Relaxed structures: HfTiV2O8

In HfTiV2O8, every Hf atom was replaced by Zr, Nb or Ru. Each began in the structure of HfTiV2O8, and the atoms and the lattice relaxed within its symmetry.

HfTiV2O8 (Imm2), spin-polarized, relaxed in r2SCAN+D3(BJ)-ATM:
{"group": "Imm2", "cell": {"a": 6.449, "b": 6.581, "c": 6.015}, "sites": [["Hf", "2a", 0, 0, 0.7506], ["O", "4c", 0.2033, 0, 0.0069], ["O", "4c", 0.2064, 0, 0.48], ["O", "4d", 0, 0.3012, 0.2319], ["O", "4d", 0, 0.3106, 0.7527], ["Ti", "2b", 0, 0.5, 0.5296], ["V", "2a", 0, 0, 0.2518], ["V", "2b", 0, 0.5, 0.025]]}

RuTiV2O8 (Imm2), relaxed in r2SCAN+D3(BJ)-ATM:
{"group": "Imm2", "cell": {"a": 6.488, "b": 6.501, "c": 5.723}, "sites": [["O", "4c", 0.1986, 0.5, 0.7373], ["O", "4c", 0.199, 0.5, 0.2471], ["O", "4d", 0, 0.1923, 0.9819], ["O", "4d", 0, 0.2108, 0.5117], ["Ru", "2a", 0, 0, 0.2589], ["Ti", "2b", 0, 0.5, 0.0226], ["V", "2a", 0, 0, 0.7336], ["V", "2b", 0, 0.5, 0.5292]]}

RuTiV2O8 (Imm2), held on the lattice of HfTiV2O8, relaxed in LDA:
{"group": "Imm2", "cell": {"a": 6.422, "b": 6.495, "c": 5.895}, "sites": [["O", "4c", 0.1884, 0, 0.0174], ["O", "4c", 0.2079, 0, 0.4903], ["O", "4d", 0, 0.3002, 0.7642], ["O", "4d", 0, 0.3014, 0.2557], ["Ru", "2a", 0, 0, 0.7436], ["Ti", "2b", 0, 0.5, 0.4712], ["V", "2a", 0, 0, 0.2655], ["V", "2b", 0, 0.5, 0.9644]]}
